Relaxed structures: BaSiN2

In BaSiN2, every Ba atom was replaced by Be, Mg, Zn or Cd. Each began in the structure of BaSiN2, and the atoms and the lattice relaxed within its symmetry.

BaSiN2 (I-42d), relaxed in SOGGA (VASP):
{"group": "I-42d", "cell": {"a": 5.514, "c": 7.436}, "sites": [["Ba", "4a", 0, 0, 0], ["N", "8d", 0.0973, 0.75, 0.625], ["Si", "4b", 0, 0, 0.5]]}

BaSiN2 (I-42d), relaxed in PBEsol+U (VASP):
{"group": "I-42d", "cell": {"a": 5.52, "c": 7.471}, "sites": [["Ba", "4a", 0, 0, 0], ["N", "8d", 0.0965, 0.25, 0.625], ["Si", "4b", 0, 0, 0.5]]}

BaSiN2 (I-42d), relaxed in TPSS (VASP):
{"group": "I-42d", "cell": {"a": 5.546, "c": 7.538}, "sites": [["Ba", "4a", 0, 0, 0], ["N", "8d", 0.0898, 0.25, 0.625], ["Si", "4b", 0, 0, 0.5]]}

BaSiN2 (I-42d), relaxed in HISS (our DFT code):
{"group": "I-42d", "cell": {"a": 5.494, "c": 7.501}, "sites": [["Ba", "4a", 0, 0, 0], ["N", "8d", 0.0896, 0.75, 0.625], ["Si", "4b", 0, 0, 0.5]]}

BaSiN2 (I-42d), relaxed in WC (SIESTA):
{"group": "I-42d", "cell": {"a": 5.557, "c": 7.479}, "sites": [["Ba", "4a", 0, 0, 0], ["N", "8d", 0.0991, 0.25, 0.625], ["Si", "4b", 0, 0, 0.5]]}

BeSiN2 (I-42d), relaxed in SOGGA (VASP):
{"group": "I-42d", "cell": {"a": 4.045, "c": 8.121}, "sites": [["Be", "4a", 0, 0, 0], ["N", "8d", 0.2466, 0.25, 0.625], ["Si", "4b", 0, 0, 0.5]]}

BeSiN2 (I-42d), relaxed in TPSS (VASP):
{"group": "I-42d", "cell": {"a": 4.066, "c": 8.153}, "sites": [["Be", "4a", 0, 0, 0], ["N", "8d", 0.2445, 0.75, 0.625], ["Si", "4b", 0, 0, 0.5]]}

BeSiN2 (I-42d), relaxed in HISS (our DFT code):
{"group": "I-42d", "cell": {"a": 4.026, "c": 8.072}, "sites": [["Be", "4a", 0, 0, 0], ["N", "8d", 0.2434, 0.25, 0.625], ["Si", "4b", 0, 0, 0.5]]}

MgSiN2 (I-42d), relaxed in SOGGA (VASP):
{"group": "I-42d", "cell": {"a": 4.613, "c": 7.949}, "sites": [["Mg", "4a", 0, 0, 0], ["N", "8d", 0.1882, 0.25, 0.625], ["Si", "4b", 0, 0, 0.5]]}

MgSiN2 (I-42d), relaxed in TPSS (VASP):
{"group": "I-42d", "cell": {"a": 4.631, "c": 7.984}, "sites": [["Mg", "4a", 0, 0, 0], ["N", "8d", 0.1868, 0.25, 0.625], ["Si", "4b", 0, 0, 0.5]]}

MgSiN2 (I-42d), relaxed in HISS (our DFT code):
{"group": "I-42d", "cell": {"a": 4.575, "c": 7.944}, "sites": [["Mg", "4a", 0, 0, 0], ["N", "8d", 0.1863, 0.25, 0.625], ["Si", "4b", 0, 0, 0.5]]}

ZnSiN2 (I-42d), relaxed in SOGGA (VASP):
{"group": "I-42d", "cell": {"a": 4.423, "c": 8.322}, "sites": [["N", "8d", 0.1966, 0.75, 0.625], ["Si", "4b", 0, 0, 0.5], ["Zn", "4a", 0, 0, 0]]}

ZnSiN2 (I-42d), relaxed in PBEsol+U (VASP):
{"group": "I-42d", "cell": {"a": 4.39, "c": 8.306}, "sites": [["N", "8d", 0.2017, 0.25, 0.625], ["Si", "4b", 0, 0, 0.5], ["Zn", "4a", 0, 0, 0]]}

ZnSiN2 (I-42d), relaxed in TPSS (VASP):
{"group": "I-42d", "cell": {"a": 4.474, "c": 8.316}, "sites": [["N", "8d", 0.1918, 0.75, 0.625], ["Si", "4b", 0, 0, 0.5], ["Zn", "4a", 0, 0, 0]]}

ZnSiN2 (I-42d), relaxed in WC (SIESTA):
{"group": "I-42d", "cell": {"a": 4.444, "c": 8.34}, "sites": [["N", "8d", 0.1969, 0.75, 0.625], ["Si", "4b", 0, 0, 0.5], ["Zn", "4a", 0, 0, 0]]}

CdSiN2 (I-42d), relaxed in HISS (our DFT code):
{"group": "I-42d", "cell": {"a": 4.759, "c": 8.144}, "sites": [["Cd", "4a", 0, 0, 0], ["N", "8d", 0.1588, 0.25, 0.625], ["Si", "4b", 0, 0, 0.5]]}
